Magnetic moments of MgNd6MnCo (Immm)

The starting structure is that of Sm6Co2In (Immm), with Sm replaced by Nd, the Co on one of its sites replaced by Mn, and In replaced by Mg.

Method
VASP relaxed the atoms and the lattice in PBE, with PBE PAW potentials (Mg, Mn_pv, Co, Nd_3), a 520 eV cutoff, Gaussian smearing of 0.1 eV and 4×4×4 k-points along the computed cell's own vectors. The spins are collinear and spin–orbit coupling is left out, so no moment has an orbital part. An atom's moment is the part within a sphere round it, so the atoms' moments needn't add up to the cell's. In a test, such moments on V to Ni lay typically 0.2 to 0.4 μB from measured ordered moments. In a test, a search of spin orders like the one below ended with antiparallel spins for three in four known antiferromagnets, and with parallel ones for seven in eight ferromagnets.

Computing times, on virtual CPUs of a shared server
Method | k-points | Work | Runs | Total CPU time
PBE (VASP) | 4×4×4 | 1 cell of 18 atoms, relaxed | 4 | 5.2 h
A total includes any relaxation, mostly from another method's geometry, and further runs for band edges, spin states, other properties or references, whose cells and meshes can differ.

The 4f electrons of Nd are frozen in the core, as in Nd³⁺, so no computed moment includes theirs. By Hund's rules the free ion has 3.27 μB, from spin and orbit together, and a crystal's field can lower that. The PBE formation energy is against the pure elements, each relaxed by the same method, and has no fitted corrections. In a test on known compounds, such values lay typically 0.05 eV per atom from measured enthalpies, and over 0.18 in one case of ten. It doesn't show whether the crystal is stable against other compounds.

Structure
The crystal is orthorhombic (Immm). Its 18-atom cell in JSON:
{"lattice_angstrom": [[-4.8069, 4.98, 5.3771], [4.8069, -4.98, 5.3771], [4.8069, 4.98, -5.3771]], "species": ["Mg", "Mg", "Mn", "Mn", "Co", "Co", "Nd", "Nd", "Nd", "Nd", "Nd", "Nd", "Nd", "Nd", "Nd", "Nd", "Nd", "Nd"], "fractional": [[0.5, 0.0, 0.5], [0.0, 0.5, 0.5], [0.3637, 0.5, 0.8637], [0.6363, 0.5, 0.1363], [0.8936, 0.8936, 0.0], [0.1064, 0.1064, 0.0], [0.6961, 0.8885, 0.1924], [0.8122, 0.208, 0.0202], [0.9722, 0.2683, 0.7039], [0.3039, 0.1115, 0.8076], [0.6961, 0.5037, 0.8076], [0.8122, 0.792, 0.6041], [0.0278, 0.7317, 0.2961], [0.1878, 0.792, 0.9798], [0.5644, 0.2683, 0.2961], [0.1878, 0.208, 0.3959], [0.4356, 0.7317, 0.7039], [0.3039, 0.4963, 0.1924]]}

Spin moments in μB, without the 4f electrons of Nd, in the same order of atoms:
PBE: 0.01 0.00 2.97 2.97 0.09 0.09 −0.13 −0.05 −0.09 −0.13 −0.13 −0.05 −0.09 −0.05 −0.09 −0.05 −0.09 −0.13

Results
Property | Method and value
Net spin moment of the 18-atom cell, without the 4f electrons of Nd | PBE gives 4.43 μB
Formation energy | PBE gives 0.016 eV/atom
Volume | PBE gives 28.60 Å³ per atom

In PBE the state given has parallel spins, and no gap or one of under 0.1 eV. Its spins started with sizes of 4 μB on Mn and 2.5 μB on Co. The crystal was first relaxed from a start with parallel spins, and one other pattern of signs was then tried at that geometry. The first state is the one given. The other had antiparallel spins that cancel, and lay 10 meV per atom of Mn above it. So small a difference leaves the true order open. The relaxation kept the symmetry of the atoms and their starting spins. Any distortions of under 0.02 Å were then averaged out.